Ta4HfV3C6 (P1)

Ta4HfV3C6 was built from Ta2V2C3 (C2/m) by replacing 25% of the V by Hf in an ordered pattern.

Method
We optimised the atoms and lattice with plane-wave r2SCAN in VASP. For comparison we relaxed it with the machine-learned potential SevenNet-l3i5.

Computing times, on virtual CPUs of a shared Intel Xeon server
Method | k-points | One run
r2SCAN (VASP) | 6×6×6 | not given
r2SCAN (GPAW) | 6×6×6 | 8.3 min on 8 CPUs
SevenNet-l3i5 | n/a | 1 s on 1 CPU
One run is the wall time to compute the 14-atom cell from scratch, at fixed geometry with those k-points, plus any analysis of its bands, orbitals and charges, which differs between methods.

The formation energy's elemental references include diamond-cubic C. The density of states is a broadened average over interpolated bands, and can be 20% or more from the value at the Fermi level itself.

Structure
The crystal is triclinic (P1). Its primitive cell in POSCAR format:
Ta4HfV3C6
1.0
5.1544 1.5489 0.1276
-1.2896 3.1024 5.142
-1.2867 -3.103 5.1431
C Hf V Ta
6 1 3 4
Direct
0.9893 0.9913 0.9876
0.0016 0.5019 0.5004
0.5147 0.2502 0.5067
0.5 0.7451 0.9957
0.5046 0.7468 0.5074
0.5054 0.2558 0.0003
0.2571 0.1221 0.2514
0.289 0.6084 0.7536
0.7126 0.8886 0.7489
0.7214 0.3909 0.2478
0.7532 0.8704 0.2501
0.7592 0.3759 0.7514
0.2461 0.1273 0.7498
0.2459 0.6255 0.2489

Stability
At 0 K, SevenNet-l3i5 finds no imaginary vibration in a supercell of 28 atoms. Its r2SCAN energy of mixing from Ta2V2C3 and Ta2Hf2C3 in the C2/m structure is +40 meV/atom.

Properties
Formation energy (eV/atom): r2SCAN gives −0.728, SevenNet-l3i5 gives −0.592
Volume per atom (Å³): r2SCAN gives 11.82, SevenNet-l3i5 gives 11.92
Bulk modulus (GPa): SevenNet-l3i5 gives 232
Density of states within 0.4 eV of E_F (states/eV per atom): r2SCAN gives 0.44

It has no band gap in r2SCAN, and the states at the Fermi level are mainly V d and Ta d.